Relaxed structures: LiInO2

Films of LiInO2 with (001) faces were cut to different thicknesses. Each has the bulk's composition, and bare surfaces. The in-plane lattice was held at the bulk's, and all atoms relaxed.

LiInO2 (I41/amd), relaxed in PBE (Quantum ESPRESSO):
{"group": "I4_1/amd", "origin": 2, "cell": {"a": 4.364, "c": 9.496}, "sites": [["In", "4b", 0, 0.25, 0.375], ["Li", "4a", 0, 0.25, 0.875], ["O", "8e", 0, 0.25, 0.1433]]}

The (001) surface of LiInO2 (I41/amd), 4.8 Å film, relaxed in PBE (Quantum ESPRESSO):
8
Lattice="4.3645 0 0 0 4.3645 0 0 0 15.726" pbc="T T F"
O 2.182 2.182 6.647
In 2.182 0 6.672
O 0 0 6.836
Li 0 2.182 6.93
Li 2.182 2.182 8.796
O 2.182 0 8.89
In 0 0 9.054
O 0 2.182 9.079

The (001) surface of LiInO2 (I41/amd), 7.1 Å film, relaxed in PBE (Quantum ESPRESSO):
12
Lattice="4.3645 0 0 0 4.3645 0 0 0 18.106" pbc="T T F"
O 2.182 2.182 6.622
In 2.182 0 6.701
O 0 0 6.841
Li 0 2.182 6.811
O 2.182 0 8.895
In 0 0 9.053
Li 2.182 2.182 9.053
O 0 2.182 9.211
O 0 0 11.265
Li 2.182 0 11.295
In 0 2.182 11.405
O 2.182 2.182 11.484

The (001) surface of LiInO2 (I41/amd), 9.5 Å film, relaxed in PBE (Quantum ESPRESSO):
16
Lattice="4.3645 0 0 0 4.3645 0 0 0 20.486" pbc="T T F"
O 2.182 2.182 6.63
In 2.182 0 6.664
O 0 0 6.816
Li 0 2.182 6.792
O 2.182 0 8.826
Li 2.182 2.182 8.806
In 0 0 9.072
O 0 2.182 9.211
O 0 0 11.275
In 0 2.182 11.414
Li 2.182 0 11.68
O 2.182 2.182 11.66
Li 0 0 13.694
O 0 2.182 13.67
In 2.182 2.182 13.822
O 2.182 0 13.856
